Relaxed structures: HfTiPd2Cu2Al2

In HfTiPd2Cu2Al2, a fraction x of the Hf atoms was replaced by Zr. Every composition used one cell of 16 atoms with 2 of these sites, and the atoms and the lattice relaxed.

HfTiPd2Cu2Al2 (P-4m2), relaxed in PBEsol (GPAW):
{"group": "P-4m2", "cell": {"a": 4.366, "c": 6.186}, "sites": [["Al", "1b", 0.5, 0.5, 0], ["Al", "1d", 0, 0, 0.5], ["Cu", "2g", 0, 0.5, 0.2638], ["Hf", "1a", 0, 0, 0], ["Pd", "2g", 0, 0.5, 0.7397], ["Ti", "1c", 0.5, 0.5, 0.5]]}

HfTiPd2Cu2Al2 (P-4m2), relaxed in AM05 (VASP):
{"group": "P-4m2", "cell": {"a": 4.359, "c": 6.164}, "sites": [["Al", "1b", 0.5, 0.5, 0], ["Al", "1d", 0, 0, 0.5], ["Cu", "2g", 0, 0.5, 0.2631], ["Hf", "1a", 0, 0, 0], ["Pd", "2g", 0, 0.5, 0.7408], ["Ti", "1c", 0.5, 0.5, 0.5]]}

HfTiPd2Cu2Al2 (P-4m2), relaxed in SCAN+rVV10 (VASP):
{"group": "P-4m2", "cell": {"a": 4.342, "c": 6.162}, "sites": [["Al", "1b", 0.5, 0.5, 0], ["Al", "1d", 0, 0, 0.5], ["Cu", "2g", 0, 0.5, 0.2642], ["Hf", "1a", 0, 0, 0], ["Pd", "2g", 0, 0.5, 0.7419], ["Ti", "1c", 0.5, 0.5, 0.5]]}

HfZrTi2Pd4Cu4Al4 (I-42m), relaxed in r2SCAN (VASP):
{"group": "I-42m", "cell": {"a": 6.198, "c": 12.456}, "sites": [["Al", "4c", 0, 0.5, 0], ["Al", "4e", 0, 0, 0.249], ["Cu", "8i", 0.2471, 0.2471, 0.3672], ["Hf", "2b", 0, 0, 0.5], ["Pd", "8i", 0.2476, 0.2476, 0.6309], ["Ti", "4d", 0, 0.5, 0.25], ["Zr", "2a", 0, 0, 0]]}

HfZrTi2Pd4Cu4Al4 (I-42m), relaxed in PBEsol (GPAW):
{"group": "I-42m", "cell": {"a": 6.175, "c": 12.411}, "sites": [["Al", "4c", 0, 0.5, 0], ["Al", "4e", 0, 0, 0.2492], ["Cu", "8i", 0.2481, 0.2481, 0.3672], ["Hf", "2b", 0, 0, 0.5], ["Pd", "8i", 0.2485, 0.2485, 0.6309], ["Ti", "4d", 0, 0.5, 0.25], ["Zr", "2a", 0, 0, 0]]}

HfZrTi2Pd4Cu4Al4 (I-42m), relaxed in AM05 (VASP):
{"group": "I-42m", "cell": {"a": 6.166, "c": 12.38}, "sites": [["Al", "4c", 0, 0.5, 0], ["Al", "4e", 0, 0, 0.2488], ["Cu", "8i", 0.2473, 0.2473, 0.3673], ["Hf", "2b", 0, 0, 0.5], ["Pd", "8i", 0.2478, 0.2478, 0.6307], ["Ti", "4d", 0, 0.5, 0.25], ["Zr", "2a", 0, 0, 0]]}

HfZrTi2Pd4Cu4Al4 (I-42m), relaxed in SCAN+rVV10 (VASP):
{"group": "I-42m", "cell": {"a": 6.153, "c": 12.369}, "sites": [["Al", "4c", 0, 0.5, 0], ["Al", "4e", 0, 0, 0.2492], ["Cu", "8i", 0.2479, 0.2479, 0.3674], ["Hf", "2b", 0, 0, 0.5], ["Pd", "8i", 0.2471, 0.2471, 0.6306], ["Ti", "4d", 0, 0.5, 0.25], ["Zr", "2a", 0, 0, 0]]}

ZrTiPd2Cu2Al2 (P-4m2), relaxed in PBEsol (GPAW):
{"group": "P-4m2", "cell": {"a": 4.363, "c": 6.234}, "sites": [["Al", "1b", 0.5, 0.5, 0], ["Al", "1d", 0, 0, 0.5], ["Cu", "2g", 0, 0.5, 0.2675], ["Pd", "2g", 0, 0.5, 0.7366], ["Ti", "1c", 0.5, 0.5, 0.5], ["Zr", "1a", 0, 0, 0]]}

ZrTiPd2Cu2Al2 (P-4m2), relaxed in AM05 (VASP):
{"group": "P-4m2", "cell": {"a": 4.358, "c": 6.229}, "sites": [["Al", "1b", 0.5, 0.5, 0], ["Al", "1d", 0, 0, 0.5], ["Cu", "2g", 0, 0.5, 0.268], ["Pd", "2g", 0, 0.5, 0.7363], ["Ti", "1c", 0.5, 0.5, 0.5], ["Zr", "1a", 0, 0, 0]]}
